Relaxed structures: LaCr2SiGeC

In LaCr2SiGeC, every Cr atom was replaced by Mn, Mo or W. Each began in the structure of LaCr2SiGeC, and the atoms and the lattice relaxed within its symmetry.

LaCr2SiGeC (P4mm), spin-polarized, relaxed in vdW-DF2 (VASP):
{"group": "P4mm", "cell": {"a": 4.122, "c": 5.7}, "sites": [["C", "1a", 0, 0, 0.5009], ["Cr", "2c", 0, 0.5, 0.5088], ["Ge", "1b", 0.5, 0.5, 0.2306], ["La", "1a", 0, 0, 0.9981], ["Si", "1b", 0.5, 0.5, 0.7527]]}

LaCr2SiGeC (P4mm), spin-polarized, relaxed in HSE06 (our DFT code):
{"group": "P4mm", "cell": {"a": 4.046, "c": 5.678}, "sites": [["C", "1a", 0, 0, 0.5017], ["Cr", "2c", 0, 0.5, 0.5049], ["Ge", "1b", 0.5, 0.5, 0.2148], ["La", "1a", 0, 0, 0.9983], ["Si", "1b", 0.5, 0.5, 0.7754]]}

LaCr2SiGeC (P4mm), spin-polarized, relaxed in HISS (our DFT code) (doubtful):
{"group": "P4mm", "cell": {"a": 4.089, "c": 5.684}, "sites": [["C", "1a", 0, 0, 0.502], ["Cr", "2c", 0, 0.5, 0.5044], ["Ge", "1b", 0.5, 0.5, 0.2084], ["La", "1a", 0, 0, 0.9983], ["Si", "1b", 0.5, 0.5, 0.7825]]}

LaMn2SiGeC (P4mm), spin-polarized, unstable to distortion according to a learned potential, relaxed in PBEsol (our DFT code):
{"group": "P4mm", "cell": {"a": 3.916, "c": 5.449}, "sites": [["C", "1a", 0, 0, 0.4999], ["Ge", "1b", 0.5, 0.5, 0.2308], ["La", "1a", 0, 0, 0.9979], ["Mn", "2c", 0, 0.5, 0.5075], ["Si", "1b", 0.5, 0.5, 0.7564]]}

LaMn2SiGeC (P4mm), spin-polarized, unstable to distortion according to a learned potential, relaxed in HISS (our DFT code):
{"group": "P4mm", "cell": {"a": 4.19, "c": 5.673}, "sites": [["C", "1a", 0, 0, 0.498], ["Ge", "1b", 0.5, 0.5, 0.2076], ["La", "1a", 0, 0, 0.9997], ["Mn", "2c", 0, 0.5, 0.5048], ["Si", "1b", 0.5, 0.5, 0.7852]]}

LaMo2SiGeC (P4mm), relaxed in PBEsol (our DFT code):
{"group": "P4mm", "cell": {"a": 4.212, "c": 5.504}, "sites": [["C", "1a", 0, 0, 0.4927], ["Ge", "1b", 0.5, 0.5, 0.2182], ["La", "1a", 0, 0, 0.0013], ["Mo", "2c", 0, 0.5, 0.5087], ["Si", "1b", 0.5, 0.5, 0.7704]]}

LaMo2SiGeC (P4mm), relaxed in vdW-DF2 (VASP):
{"group": "P4mm", "cell": {"a": 4.345, "c": 5.713}, "sites": [["C", "1a", 0, 0, 0.4924], ["Ge", "1b", 0.5, 0.5, 0.2153], ["La", "1a", 0, 0, 0.0011], ["Mo", "2c", 0, 0.5, 0.5115], ["Si", "1b", 0.5, 0.5, 0.768]]}

LaMo2SiGeC (P4mm), relaxed in HISS (our DFT code):
{"group": "P4mm", "cell": {"a": 4.201, "c": 5.548}, "sites": [["C", "1a", 0, 0, 0.4907], ["Ge", "1b", 0.5, 0.5, 0.2161], ["La", "1a", 0, 0, 0.0021], ["Mo", "2c", 0, 0.5, 0.5093], ["Si", "1b", 0.5, 0.5, 0.7724]]}

LaW2SiGeC (P4mm), relaxed in PBEsol (our DFT code):
{"group": "P4mm", "cell": {"a": 4.212, "c": 5.519}, "sites": [["C", "1a", 0, 0, 0.4915], ["Ge", "1b", 0.5, 0.5, 0.2159], ["La", "1a", 0, 0, 0.0017], ["Si", "1b", 0.5, 0.5, 0.7719], ["W", "2c", 0, 0.5, 0.5095]]}

LaW2SiGeC (P4mm), relaxed in vdW-DF2 (VASP):
{"group": "P4mm", "cell": {"a": 4.338, "c": 5.73}, "sites": [["C", "1a", 0, 0, 0.4905], ["Ge", "1b", 0.5, 0.5, 0.214], ["La", "1a", 0, 0, 0.0016], ["Si", "1b", 0.5, 0.5, 0.7681], ["W", "2c", 0, 0.5, 0.5129]]}

LaW2SiGeC (P4mm), relaxed in HSE06 (our DFT code):
{"group": "P4mm", "cell": {"a": 4.213, "c": 5.573}, "sites": [["C", "1a", 0, 0, 0.4883], ["Ge", "1b", 0.5, 0.5, 0.2157], ["La", "1a", 0, 0, 0.0022], ["Si", "1b", 0.5, 0.5, 0.7723], ["W", "2c", 0, 0.5, 0.5107]]}

LaW2SiGeC (P4mm), relaxed in HISS (our DFT code):
{"group": "P4mm", "cell": {"a": 4.2, "c": 5.568}, "sites": [["C", "1a", 0, 0, 0.4875], ["Ge", "1b", 0.5, 0.5, 0.215], ["La", "1a", 0, 0, 0.0021], ["Si", "1b", 0.5, 0.5, 0.7734], ["W", "2c", 0, 0.5, 0.511]]}

LaW2SiGeC (P4mm), held on the lattice of LaCr2SiGeC, relaxed in r2SCAN (our DFT code):
{"group": "P4mm", "cell": {"a": 4.038, "c": 5.661}, "sites": [["C", "1a", 0, 0, 0.472], ["Ge", "1b", 0.5, 0.5, 0.2122], ["La", "1a", 0, 0, 0.0047], ["Si", "1b", 0.5, 0.5, 0.7811], ["W", "2c", 0, 0.5, 0.5149]]}

LaW2SiGeC (P4mm), held on the lattice of LaCr2SiGeC, relaxed in PBEsol (our DFT code):
{"group": "P4mm", "cell": {"a": 3.983, "c": 5.463}, "sites": [["C", "1a", 0, 0, 0.4689], ["Ge", "1b", 0.5, 0.5, 0.2129], ["La", "1a", 0, 0, 0.0028], ["Si", "1b", 0.5, 0.5, 0.7856], ["W", "2c", 0, 0.5, 0.5149]]}

LaW2SiGeC (P4mm), held on the lattice of LaCr2SiGeC, relaxed in vdW-DF2 (VASP):
{"group": "P4mm", "cell": {"a": 4.122, "c": 5.699}, "sites": [["C", "1a", 0, 0, 0.4735], ["Ge", "1b", 0.5, 0.5, 0.2101], ["La", "1a", 0, 0, 0.0029], ["Si", "1b", 0.5, 0.5, 0.7806], ["W", "2c", 0, 0.5, 0.5164]]}

LaW2SiGeC (P4mm), held on the lattice of LaCr2SiGeC, relaxed in HISS (our DFT code):
{"group": "P4mm", "cell": {"a": 4.089, "c": 5.685}, "sites": [["C", "1a", 0, 0, 0.4773], ["Ge", "1b", 0.5, 0.5, 0.2139], ["La", "1a", 0, 0, 0.0044], ["Si", "1b", 0.5, 0.5, 0.7768], ["W", "2c", 0, 0.5, 0.5138]]}
